Relaxed structures: MgSiAs2

Hydrostatic pressure was applied to MgSiAs2. The atoms and the lattice relaxed at each pressure.

MgSiAs2 (I-42d), relaxed in PBEsol+D3(BJ)-ATM (our DFT code):
{"group": "I-42d", "cell": {"a": 5.897, "c": 10.421}, "sites": [["As", "8d", 0.2142, 0.75, 0.625], ["Mg", "4a", 0, 0, 0], ["Si", "4b", 0, 0, 0.5]]}

MgSiAs2 (I-42d), relaxed in r2SCAN+D3(BJ)-ATM (our DFT code):
{"group": "I-42d", "cell": {"a": 5.897, "c": 10.63}, "sites": [["As", "8d", 0.2138, 0.75, 0.625], ["Mg", "4a", 0, 0, 0], ["Si", "4b", 0, 0, 0.5]]}

MgSiAs2 (I-42d), at 0.5 GPa, relaxed in r2SCAN (our DFT code):
{"group": "I-42d", "cell": {"a": 5.905, "c": 10.652}, "sites": [["As", "8d", 0.2136, 0.75, 0.625], ["Mg", "4a", 0, 0, 0], ["Si", "4b", 0, 0, 0.5]]}

MgSiAs2 (I-42d), at 0.5 GPa, relaxed in PBEsol (VASP):
{"group": "I-42d", "cell": {"a": 5.926, "c": 10.567}, "sites": [["As", "8d", 0.214, 0.75, 0.625], ["Mg", "4a", 0, 0, 0], ["Si", "4b", 0, 0, 0.5]]}

MgSiAs2 (I-42d), at 0.5 GPa, relaxed in r2SCAN+D3(BJ)-ATM (our DFT code):
{"group": "I-42d", "cell": {"a": 5.887, "c": 10.589}, "sites": [["As", "8d", 0.214, 0.75, 0.625], ["Mg", "4a", 0, 0, 0], ["Si", "4b", 0, 0, 0.5]]}

MgSiAs2 (I-42d), at 1 GPa, relaxed in r2SCAN (our DFT code):
{"group": "I-42d", "cell": {"a": 5.894, "c": 10.613}, "sites": [["As", "8d", 0.2138, 0.75, 0.625], ["Mg", "4a", 0, 0, 0], ["Si", "4b", 0, 0, 0.5]]}

MgSiAs2 (I-42d), at 1 GPa, relaxed in PBEsol (VASP):
{"group": "I-42d", "cell": {"a": 5.917, "c": 10.517}, "sites": [["As", "8d", 0.2142, 0.75, 0.625], ["Mg", "4a", 0, 0, 0], ["Si", "4b", 0, 0, 0.5]]}

MgSiAs2 (I-42d), at 1 GPa, relaxed in r2SCAN+D3(BJ)-ATM (our DFT code):
{"group": "I-42d", "cell": {"a": 5.877, "c": 10.549}, "sites": [["As", "8d", 0.2142, 0.75, 0.625], ["Mg", "4a", 0, 0, 0], ["Si", "4b", 0, 0, 0.5]]}

MgSiAs2 (I-42d), at 2 GPa, relaxed in r2SCAN (our DFT code):
{"group": "I-42d", "cell": {"a": 5.875, "c": 10.534}, "sites": [["As", "8d", 0.2142, 0.75, 0.625], ["Mg", "4a", 0, 0, 0], ["Si", "4b", 0, 0, 0.5]]}

MgSiAs2 (I-42d), at 2 GPa, relaxed in PBEsol (VASP):
{"group": "I-42d", "cell": {"a": 5.902, "c": 10.414}, "sites": [["As", "8d", 0.2146, 0.75, 0.625], ["Mg", "4a", 0, 0, 0], ["Si", "4b", 0, 0, 0.5]]}

MgSiAs2 (I-42d), at 2 GPa, relaxed in PBEsol+D3(BJ)-ATM (our DFT code):
{"group": "I-42d", "cell": {"a": 5.878, "c": 10.176}, "sites": [["As", "8d", 0.2149, 0.75, 0.625], ["Mg", "4a", 0, 0, 0], ["Si", "4b", 0, 0, 0.5]]}

MgSiAs2 (I-42d), at 2 GPa, relaxed in r2SCAN+D3(BJ)-ATM (our DFT code):
{"group": "I-42d", "cell": {"a": 5.859, "c": 10.468}, "sites": [["As", "8d", 0.2146, 0.75, 0.625], ["Mg", "4a", 0, 0, 0], ["Si", "4b", 0, 0, 0.5]]}
